Relaxed structures: LaNiGe2

Films of LaNiGe2 with (001) faces were cut to different thicknesses. Each has the bulk's composition, and bare surfaces. The in-plane lattice was held at the bulk's, and all atoms relaxed.

LaNiGe2 (Cmcm), relaxed in r2SCAN+rVV10:
{"group": "Cmcm", "cell": {"a": 4.302, "b": 16.823, "c": 4.222}, "sites": [["Ge", "4c", 0, 0.25, 0.25], ["Ge", "4c", 0, 0.4568, 0.75], ["La", "4c", 0, 0.1087, 0.75], ["Ni", "4c", 0, 0.3171, 0.75]]}

The (001) surface of LaNiGe2 (Cmcm), 4.2 Å film, relaxed in r2SCAN:
8
Lattice="8.7126 -0.0115 0 -1.067 4.1893 0 0 0 15.1077" pbc="T T F"
Ge 3.633 3.156 6.392
La 1.808 0.461 6.483
Ge 7.484 1.906 6.563
Ni 5.228 1.332 6.714
Ni 2.417 2.846 8.394
Ge 0.162 2.272 8.544
La 5.837 3.717 8.625
Ge 4.012 1.022 8.716

The (001) surface of LaNiGe2 (Cmcm), 4.2 Å film, relaxed in PBEsol:
8
Lattice="8.6316 -0.0001 0 -1.0517 4.1291 0 0 0 15.1077" pbc="T T F"
Ge 3.6 3.115 6.373
La 1.789 0.456 6.517
Ge 7.409 1.887 6.558
Ni 5.165 1.316 6.712
Ni 2.415 2.814 8.396
Ge 0.171 2.242 8.549
La 5.791 3.673 8.591
Ge 3.98 1.014 8.735

The (001) surface of LaNiGe2 (Cmcm), 4.2 Å film, relaxed in r2SCAN+rVV10:
8
Lattice="8.6832 -0.0077 0 -1.0616 4.1682 0 0 0 15.1077" pbc="T T F"
Ge 3.626 3.143 6.388
La 1.801 0.459 6.475
Ge 7.457 1.899 6.564
Ni 5.208 1.326 6.717
Ni 2.414 2.834 8.391
Ge 0.164 2.261 8.544
La 5.82 3.702 8.633
Ge 3.996 1.018 8.72

The (001) surface of LaNiGe2 (Cmcm), 6.3 Å film, relaxed in r2SCAN:
12
Lattice="8.7126 -0.0115 0 -1.067 4.1893 0 0 0 17.2155" pbc="T T F"
Ge 3.587 3.144 6.422
La 1.766 0.45 6.475
Ge 7.548 1.922 6.463
Ni 5.21 1.327 6.658
Ge 3.969 1.011 8.608
Ge 0.111 2.259 8.608
Ni 2.407 2.844 8.608
La 5.884 3.729 8.608
Ni 5.21 1.327 10.558
La 1.766 0.45 10.74
Ge 7.548 1.922 10.752
Ge 3.587 3.144 10.794

The (001) surface of LaNiGe2 (Cmcm), 6.3 Å film, relaxed in PBEsol:
12
Lattice="8.6316 -0.0001 0 -1.0517 4.1291 0 0 0 17.2155" pbc="T T F"
Ge 3.561 3.105 6.435
La 1.74 0.443 6.512
Ge 7.476 1.904 6.454
Ni 5.175 1.318 6.656
Ge 3.944 1.004 8.608
Ge 0.107 2.226 8.608
Ni 2.386 2.806 8.608
La 5.83 3.683 8.608
Ni 5.175 1.318 10.56
La 1.74 0.443 10.703
Ge 7.476 1.904 10.761
Ge 3.561 3.105 10.781

The (001) surface of LaNiGe2 (Cmcm), 6.3 Å film, relaxed in r2SCAN+rVV10:
12
Lattice="8.6832 -0.0077 0 -1.0616 4.1682 0 0 0 17.2155" pbc="T T F"
Ge 3.575 3.13 6.423
La 1.76 0.448 6.477
Ge 7.521 1.916 6.465
Ni 5.195 1.323 6.659
Ge 3.959 1.008 8.608
Ge 0.111 2.248 8.608
Ni 2.401 2.831 8.608
La 5.865 3.713 8.608
Ni 5.195 1.323 10.557
La 1.76 0.448 10.739
Ge 7.521 1.916 10.751
Ge 3.575 3.13 10.793

The (001) surface of LaNiGe2 (Cmcm), 8.4 Å film, relaxed in r2SCAN:
16
Lattice="8.7126 -0.0115 0 -1.067 4.1893 0 0 0 19.3232" pbc="T T F"
Ge 3.584 3.143 6.399
La 1.829 0.466 6.49
Ge 7.566 1.927 6.461
Ni 5.254 1.338 6.629
Ge 4.077 1.038 8.604
Ge 0.145 2.268 8.563
Ni 2.44 2.852 8.606
La 5.881 3.728 8.565
Ni 5.205 1.326 10.718
Ge 3.569 3.139 10.719
La 1.764 0.449 10.758
Ge 7.5 1.91 10.761
Ni 2.392 2.84 12.694
La 5.816 3.712 12.833
Ge 4.061 1.034 12.924
Ge 0.08 2.251 12.863

The (001) surface of LaNiGe2 (Cmcm), 8.4 Å film, relaxed in PBEsol:
16
Lattice="8.6316 -0.0001 0 -1.0517 4.1291 0 0 0 19.3232" pbc="T T F"
Ge 3.558 3.105 6.418
La 1.812 0.461 6.529
Ge 7.496 1.909 6.456
Ni 5.214 1.328 6.643
Ge 4.036 1.028 8.618
Ge 0.14 2.234 8.57
Ni 2.411 2.813 8.608
La 5.831 3.684 8.579
La 1.749 0.446 10.745
Ni 5.169 1.317 10.715
Ge 3.544 3.101 10.705
Ge 7.44 1.895 10.753
Ni 2.366 2.801 12.681
La 5.768 3.668 12.794
Ge 4.022 1.024 12.906
Ge 0.084 2.22 12.867

The (001) surface of LaNiGe2 (Cmcm), 8.4 Å film, relaxed in r2SCAN+rVV10:
16
Lattice="8.6832 -0.0077 0 -1.0616 4.1682 0 0 0 19.3232" pbc="T T F"
Ge 3.576 3.13 6.404
La 1.822 0.464 6.494
Ge 7.539 1.92 6.464
Ni 5.237 1.334 6.635
Ge 4.063 1.035 8.608
Ge 0.145 2.256 8.565
Ni 2.432 2.839 8.607
La 5.863 3.713 8.573
La 1.758 0.448 10.75
Ni 5.19 1.322 10.716
Ge 3.558 3.126 10.715
Ge 7.477 1.904 10.758
Ni 2.385 2.827 12.689
La 5.799 3.696 12.829
Ge 4.046 1.03 12.919
Ge 0.082 2.24 12.859
